Relaxed structures: Fe2SnGe

In Fe2SnGe, a fraction x of the Ge atoms was replaced by Si. Every composition used one cell of 12 atoms with 3 of these sites, and the atoms and the lattice relaxed.

Fe2SnGe (P-6m2), spin-polarized, relaxed in PBEsol (VASP):
{"group": "P-6m2", "cell": {"a": 5.057, "c": 8.362}, "sites": [["Fe", "3j", 0.1606, 0.3211, 0], ["Fe", "3k", 0.1606, 0.3212, 0.5], ["Ge", "1e", "2/3", "1/3", 0], ["Ge", "2g", 0, 0, 0.251], ["Sn", "1f", "2/3", "1/3", 0.5], ["Sn", "2h", "1/3", "2/3", 0.2503]]}

Fe2SnSi (P-6m2), spin-polarized, relaxed in PBEsol (VASP):
{"group": "P-6m2", "cell": {"a": 5.016, "c": 8.182}, "sites": [["Fe", "3j", 0.1584, 0.3169, 0], ["Fe", "3k", 0.1582, 0.3164, 0.5], ["Si", "1e", "2/3", "1/3", 0], ["Si", "2g", 0, 0, 0.2499], ["Sn", "1f", "2/3", "1/3", 0.5], ["Sn", "2h", "1/3", "2/3", 0.2496]]}
